Monoclinic MgHg2S3 from first principles

This crystal was derived from CdHg2S3 (Cc) by replacing Cd by Mg.

Structure relaxed by r2SCAN in the program VASP. Also run on that structure: the hybrid HSE06 (VASP). Relaxed separately: PBEsol (VASP).

Computing times, on virtual CPUs of a shared Intel Xeon server
Method | k-points | One run
r2SCAN (VASP) | 4×4×4 | not given
PBEsol (VASP) | 4×4×4 | not given
MS2 (GPAW) | 4×4×4 | 13 min on 8 CPUs
r2SCAN0 (VASP) | 3×3×2 | not given
HSE06 (VASP) | 3×3×2 | not given
One run is the wall time to compute the 12-atom cell from scratch, at fixed geometry with those k-points, plus any analysis of its bands, orbitals and charges, which differs between methods.

Spin-orbit coupling is left out of the properties listed below, though the crystal holds Hg. The formation energy's elemental references include the S8 molecule. Optical values are for the mean permittivity over polarisations, from direct transitions, broadened by 0.1 eV or more, and lack excitons, local fields and phonons. They have a k-mesh of their own (6×6×6), which can leave them a few per cent off. For HSE06 they come from the transitions of r2SCAN, all moved by the difference between the direct gaps, which can jump by a few tenths of an eV where that gap changes its k-point or its bands. The onset of absorption is not the band gap. In tests on known crystals, it was typically 23% too low in PBEsol and 8% too low in r2SCAN, but 9% too high with the hybrid HSE06. In tests on transparent crystals, the index at 589 nm was typically 11% too high in PBEsol and 6% too high in r2SCAN, and 3 or 4% off with the hybrid HSE06.

The crystal is monoclinic (Cc). Its primitive cell in extended XYZ format, in Å:
12
Lattice="3.571 -6.1862 -0.0042 3.571 6.1862 -0.0042 -2.3975 0 6.7526" pbc="T T T"
S 2.317 -3.015 5.937
S 3.516 3.015 2.561
S 3.532 -0.928 2.461
S 2.333 0.928 5.837
S 0.07 1.058 2.57
S -1.129 -1.058 5.946
Mg 3.576 -1.02 0.014
Mg 2.377 1.02 3.391
Hg 1.168 -5.166 6.747
Hg 2.367 5.166 3.37
Hg 2.381 -3.038 3.369
Hg 1.183 3.038 6.745

Property | Method and value
Band gap (eV) | r2SCAN gives 1.03, HSE06 gives 1.62, PBEsol gives 0.61
Formation energy (eV/atom) | r2SCAN gives −0.675, PBEsol gives −0.581
Volume per atom (Å³) | r2SCAN gives 24.85, PBEsol gives 24.43
Onset of strong absorption (10 per μm), in eV | r2SCAN gives 2.47, HSE06 gives 2.87, PBEsol gives 2.16
Reflectance at 589 nm (%) | r2SCAN gives 22.4, HSE06 gives 20.7, PBEsol gives 25.8

In r2SCAN the gap is direct; the valence edge is mainly S p and Hg d; the conduction edge is mainly Hg s and S s. r2SCAN0 typically makes a semiconductor's gap 0.7 eV too wide. The hybrid r2SCAN0 in the program VASP disagrees on the band gap, giving 2.44 eV.

At 0 K, the machine-learned potential SevenNet-0 finds no imaginary vibration at the zone centre.